Relaxed structures: Ti2C

In Ti2C, one Ti atom in 16 was replaced by V or Ta. All runs used one cell of 24 atoms, in which the atoms and the lattice relaxed.

Ti2C (I41/amd), relaxed in BEEF-vdW (VASP):
{"group": "I4_1/amd", "origin": 2, "cell": {"a": 6.105, "c": 8.615}, "sites": [["C", "8d", 0, 0, 0.5], ["Ti", "16h", 0, 0.0117, 0.2555]]}

Ti2C (I41/amd), relaxed in r2SCAN+SOC (our DFT code):
{"group": "I4_1/amd", "origin": 2, "cell": {"a": 6.1, "c": 8.608}, "sites": [["C", "8d", 0, 0, 0.5], ["Ti", "16h", 0, 0.0128, 0.2561]]}

V substituting for Ti in Ti2C (I41/amd), 1 in 16, relaxed in r2SCAN (our DFT code):
24
Lattice="-4.2916 0 4.2916 -4.2978 -0.0064 -4.2978 -0.0064 -8.5926 -0.0064" pbc="T T T"
Ti -3.261 -5.321 -3.261
Ti -5.318 -3.28 -3.269
C -5.372 -5.374 -3.193
C -3.224 -3.226 -3.224
Ti -3.17 -1.129 -3.17
V -5.484 -5.486 -1.192
C -5.376 -7.487 -1.084
C -7.485 -5.374 -1.081
Ti -3.181 -3.187 -1.129
C -1.073 -3.229 -1.073
C -3.226 -1.077 -1.076
Ti -1.132 -1.135 -1.132
Ti -3.274 -7.561 -1.032
Ti -0.996 -5.328 -0.996
Ti -7.561 -3.28 -1.026
Ti -5.322 -0.99 -1.03
Ti -5.323 -7.561 1.017
Ti -3.276 -1.022 1.015
C -3.227 -7.52 1.064
Ti -1.131 -7.468 1.112
Ti -3.191 -5.426 1.101
Ti -5.421 -3.187 1.11
C -5.368 -1.077 1.066
Ti -3.18 -7.468 3.161

V substituting for Ti in Ti2C (I41/amd), 1 in 16, relaxed in PBEsol (our DFT code):
24
Lattice="-4.2559 0 4.2559 -4.2611 -0.0056 -4.2611 -0.0056 -8.5258 -0.0056" pbc="T T T"
C -5.326 -5.332 -3.167
Ti -3.231 -5.281 -3.231
Ti -5.276 -3.251 -3.238
C -3.196 -3.2 -3.196
Ti -3.147 -1.117 -3.147
V -5.431 -5.438 -1.175
C -5.329 -7.43 -1.073
C -7.423 -5.332 -1.07
Ti -3.158 -3.163 -1.116
C -1.065 -3.204 -1.065
C -3.198 -1.068 -1.067
Ti -1.118 -1.123 -1.118
Ti -3.243 -7.5 -1.025
Ti -0.991 -5.289 -0.991
Ti -7.494 -3.251 -1.02
Ti -5.281 -0.986 -1.025
Ti -5.281 -7.5 1.013
Ti -3.245 -1.018 1.011
C -3.199 -7.462 1.057
Ti -1.117 -7.412 1.101
Ti -3.165 -5.381 1.09
Ti -5.371 -3.163 1.098
C -5.323 -1.068 1.057
Ti -3.155 -7.412 3.139

V substituting for Ti in Ti2C (I41/amd), 1 in 16, relaxed in BEEF-vdW (VASP):
24
Lattice="-4.2972 0 4.2972 -4.3021 -0.0053 -4.3021 -0.0053 -8.5983 -0.0053" pbc="T T T"
Ti -3.26 -5.329 -3.26
Ti -5.328 -3.275 -3.269
C -5.377 -5.376 -3.198
C -3.227 -3.227 -3.227
Ti -3.178 -1.124 -3.178
V -5.481 -5.48 -1.183
C -5.38 -7.494 -1.083
C -7.495 -5.376 -1.08
Ti -3.189 -3.193 -1.125
C -1.075 -3.231 -1.075
C -3.229 -1.077 -1.077
Ti -1.128 -1.13 -1.128
Ti -3.272 -7.561 -1.036
Ti -1.003 -5.337 -1.003
Ti -7.566 -3.275 -1.031
Ti -5.332 -0.998 -1.035
Ti -5.333 -7.561 1.025
Ti -3.276 -1.029 1.022
C -3.229 -7.525 1.068
Ti -1.126 -7.478 1.111
Ti -3.197 -5.424 1.1
Ti -5.422 -3.193 1.108
C -5.374 -1.077 1.068
Ti -3.186 -7.478 3.171

V substituting for Ti in Ti2C (I41/amd), 1 in 16, relaxed in r2SCAN+SOC (our DFT code):
24
Lattice="-4.2936 0 4.2936 -4.2997 -0.0064 -4.2997 -0.0064 -8.5846 -0.0064" pbc="T T T"
Ti -3.263 -5.318 -3.263
Ti -5.319 -3.275 -3.272
C -5.375 -5.369 -3.195
C -3.225 -3.223 -3.225
Ti -3.171 -1.127 -3.171
V -5.487 -5.48 -1.193
C -5.378 -7.48 -1.085
C -7.488 -5.369 -1.081
Ti -3.182 -3.185 -1.13
C -1.074 -3.226 -1.074
C -3.227 -1.076 -1.077
Ti -1.134 -1.133 -1.134
Ti -3.276 -7.552 -1.032
Ti -0.995 -5.325 -0.995
Ti -7.565 -3.275 -1.026
Ti -5.324 -0.991 -1.03
Ti -5.325 -7.552 1.017
Ti -3.279 -1.023 1.015
C -3.229 -7.513 1.065
Ti -1.133 -7.463 1.113
Ti -3.191 -5.42 1.102
Ti -5.424 -3.185 1.112
C -5.371 -1.076 1.066
Ti -3.18 -7.463 3.161

V substituting for Ti in Ti2C (I41/amd), 1 in 16, relaxed in HSE06 (our DFT code):
24
Lattice="-4.2677 0 4.2677 -4.2744 -0.0065 -4.2744 -0.0065 -8.5448 -0.0065" pbc="T T T"
Ti -5.285 -3.263 -3.254
C -5.344 -5.344 -3.174
Ti -3.246 -5.289 -3.246
C -3.206 -3.209 -3.206
Ti -3.15 -1.126 -3.15
V -5.459 -5.462 -1.192
C -5.347 -7.444 -1.079
C -7.442 -5.344 -1.076
Ti -3.161 -3.166 -1.126
C -1.067 -3.212 -1.067
C -3.208 -1.07 -1.07
Ti -1.129 -1.132 -1.129
Ti -3.259 -7.521 -1.024
Ti -0.986 -5.297 -0.986
Ti -7.522 -3.263 -1.018
Ti -5.291 -0.98 -1.023
Ti -5.292 -7.521 1.009
Ti -3.261 -1.014 1.007
C -3.21 -7.478 1.058
Ti -1.128 -7.424 1.108
Ti -3.171 -5.4 1.096
Ti -5.394 -3.166 1.106
C -5.338 -1.07 1.059
Ti -3.16 -7.424 3.14

Ta substituting for Ti in Ti2C (I41/amd), 1 in 16, relaxed in r2SCAN (our DFT code):
24
Lattice="-4.3182 0 4.3182 -4.3134 0.0043 -4.3134 0.0043 -8.6299 0.0043" pbc="T T T"
Ti -3.285 -5.326 -3.285
C -3.235 -3.221 -3.235
Ti -3.177 -1.129 -3.177
C -5.393 -7.558 -1.075
Ta -5.425 -5.424 -1.107
Ti -3.184 -3.183 -1.133
C -1.078 -3.237 -1.078
C -3.238 -1.081 -1.074
Ti -1.135 -1.136 -1.135
Ti -3.28 -7.612 -1.015
Ti -1.013 -5.337 -1.013
Ti -5.338 -1.012 -1.019
Ti -5.334 -7.612 1.038
Ti -1.021 -3.281 1.021
Ti -3.291 -1.026 1.027
C -3.228 -7.557 1.091
Ti -1.13 -7.502 1.132
Ti -3.192 -5.449 1.126
C -1.083 -5.393 1.072
Ti -5.452 -3.183 1.135
C -5.392 -1.081 1.081
Ti -3.186 -7.502 3.189
C -3.247 -5.393 3.235
Ti -3.297 -3.281 3.297

Ta substituting for Ti in Ti2C (I41/amd), 1 in 16, relaxed in PBEsol (our DFT code):
24
Lattice="-4.2819 0 4.2819 -4.2766 0.0048 -4.2766 0.0048 -8.5669 0.0048" pbc="T T T"
Ti -3.255 -5.289 -3.255
C -3.207 -3.198 -3.207
Ti -3.153 -1.119 -3.153
C -5.346 -7.506 -1.064
Ta -5.373 -5.38 -1.091
Ti -3.159 -3.16 -1.119
C -1.069 -3.212 -1.069
C -3.209 -1.073 -1.065
Ti -1.121 -1.125 -1.121
Ti -3.248 -7.555 -1.009
Ti -1.011 -5.3 -1.011
Ti -5.295 -1.009 -1.014
Ti -5.291 -7.555 1.034
Ti -1.016 -3.255 1.015
Ti -3.26 -1.02 1.022
C -3.201 -7.501 1.081
Ti -1.117 -7.449 1.12
Ti -3.167 -5.406 1.115
C -1.073 -5.353 1.06
Ti -5.401 -3.16 1.123
C -5.347 -1.073 1.073
Ti -3.162 -7.449 3.165
C -3.221 -5.353 3.209
Ti -3.267 -3.255 3.266

Ta substituting for Ti in Ti2C (I41/amd), 1 in 16, relaxed in BEEF-vdW (VASP):
24
Lattice="-4.3228 0 4.3228 -4.3183 0.0041 -4.3183 0.0042 -8.6348 0.0042" pbc="T T T"
Ti -3.284 -5.336 -3.284
C -3.239 -3.224 -3.239
Ti -3.185 -1.125 -3.185
C -5.399 -7.564 -1.076
Ta -5.426 -5.422 -1.103
Ti -3.191 -3.19 -1.129
C -1.08 -3.238 -1.08
C -3.241 -1.082 -1.076
Ti -1.132 -1.131 -1.132
Ti -3.279 -7.611 -1.022
Ti -1.021 -5.346 -1.021
Ti -5.348 -1.02 -1.025
Ti -5.344 -7.611 1.044
Ti -1.026 -3.277 1.026
Ti -3.291 -1.032 1.032
C -3.232 -7.561 1.091
Ti -1.127 -7.512 1.129
Ti -3.2 -5.445 1.123
C -1.084 -5.396 1.071
Ti -5.452 -3.19 1.132
C -5.398 -1.082 1.082
Ti -3.194 -7.512 3.196
C -3.251 -5.396 3.238
Ti -3.296 -3.277 3.296

Ta substituting for Ti in Ti2C (I41/amd), 1 in 16, relaxed in r2SCAN+SOC (our DFT code):
24
Lattice="-4.319 0 4.319 -4.3144 0.0042 -4.3144 0.0042 -8.6241 0.0042" pbc="T T T"
Ti -3.286 -5.324 -3.286
C -3.236 -3.219 -3.236
Ti -3.177 -1.128 -3.177
C -5.394 -7.553 -1.075
Ta -5.427 -5.42 -1.108
Ti -3.184 -3.182 -1.134
C -1.079 -3.235 -1.079
C -3.238 -1.081 -1.074
Ti -1.136 -1.135 -1.136
Ti -3.281 -7.606 -1.015
Ti -1.012 -5.335 -1.012
Ti -5.338 -1.012 -1.019
Ti -5.334 -7.606 1.038
Ti -1.02 -3.278 1.021
Ti -3.293 -1.026 1.026
C -3.228 -7.552 1.091
Ti -1.13 -7.498 1.133
Ti -3.193 -5.444 1.126
C -1.084 -5.39 1.072
Ti -5.453 -3.182 1.135
C -5.393 -1.081 1.081
Ti -3.186 -7.498 3.189
C -3.247 -5.39 3.235
Ti -3.298 -3.278 3.298

Ta substituting for Ti in Ti2C (I41/amd), 1 in 16, relaxed in HSE06 (our DFT code):
24
Lattice="-4.2975 0 4.2975 -4.2915 0.0055 -4.2915 0.0055 -8.5844 0.0055" pbc="T T T"
Ti -3.274 -5.295 -3.274
C -3.218 -3.204 -3.218
Ti -3.157 -1.126 -3.157
C -5.365 -7.525 -1.068
Ta -5.397 -5.395 -1.099
Ti -3.163 -3.161 -1.13
C -1.072 -3.219 -1.072
C -3.221 -1.075 -1.067
Ti -1.132 -1.131 -1.132
Ti -3.267 -7.576 -1.007
Ti -1.007 -5.305 -1.007
Ti -5.307 -1.006 -1.01
Ti -5.304 -7.576 1.031
Ti -1.012 -3.266 1.013
Ti -3.277 -1.017 1.021
C -3.21 -7.514 1.088
Ti -1.125 -7.459 1.132
Ti -3.17 -5.422 1.127
C -1.078 -5.365 1.061
Ti -5.428 -3.161 1.135
C -5.364 -1.075 1.077
Ti -3.165 -7.459 3.172
C -3.237 -5.365 3.219
Ti -3.285 -3.266 3.286
